AgPtCu2 (P2/c)

AgPtCu2 was modelled from PtCu (R-3m) by making a 2 + 2 superlattice of Pt and Ag (11-20) planes.

How was it computed?
The geometry is from r2SCAN (VASP, 500 eV cutoff) under symmetry constraints. Values from PBEsol (VASP) and the machine-learned potential PET-OMat-S follow a separate relaxation.

Computing times, on virtual CPUs of a shared AMD EPYC server
Method | k-points | One run
r2SCAN (VASP) | 9×9×7 | 3 min on 12 CPUs
PBEsol (VASP) | 9×9×7 | 3.9 min on 2 CPUs
mBEEF (VASP) | 9×9×7 | 5 min on 8 CPUs
PET-OMat-S | n/a | under 1 s on 1 CPU
One run is the wall time to compute the 8-atom cell from scratch, at fixed geometry with those k-points, plus any analysis of its bands, orbitals and charges, which differs between methods.

The density of states is a broadened average over interpolated bands, and can be 20% or more from the value at the Fermi level itself.

Where are the atoms?
data_AgPtCu2
_symmetry_space_group_name_H-M 'P2/c'
_symmetry_Int_Tables_number 13
_cell_length_a 4.533
_cell_length_b 5.576
_cell_length_c 4.773
_cell_angle_alpha 90
_cell_angle_beta 110.29
_cell_angle_gamma 90
loop_
_atom_site_label
_atom_site_fract_x
_atom_site_fract_y
_atom_site_fract_z
Cu1 0.5 0.6411 0.25
Cu2 0.5 0.1198 0.25
Ag1 0 0.3781 0.25
Pt1 0 0.1207 0.75

What does the calculation predict?
Formation energy (eV/atom): r2SCAN gives −0.002, PBEsol gives 0.010, PET-OMat-S gives −0.004
Volume per atom (Å³): r2SCAN gives 14.14, PBEsol gives 13.80, PET-OMat-S gives 14.46
Bulk modulus (GPa): PET-OMat-S gives 144
Density of states within 0.4 eV of E_F (states/eV per atom): r2SCAN gives 0.35, PBEsol gives 0.38

It has no band gap in r2SCAN, and the states at the Fermi level are mainly Pt d and Cu d.

What is known of its stability?
At 0 K, PET-OMat-S finds no imaginary vibration in a supercell of 64 atoms.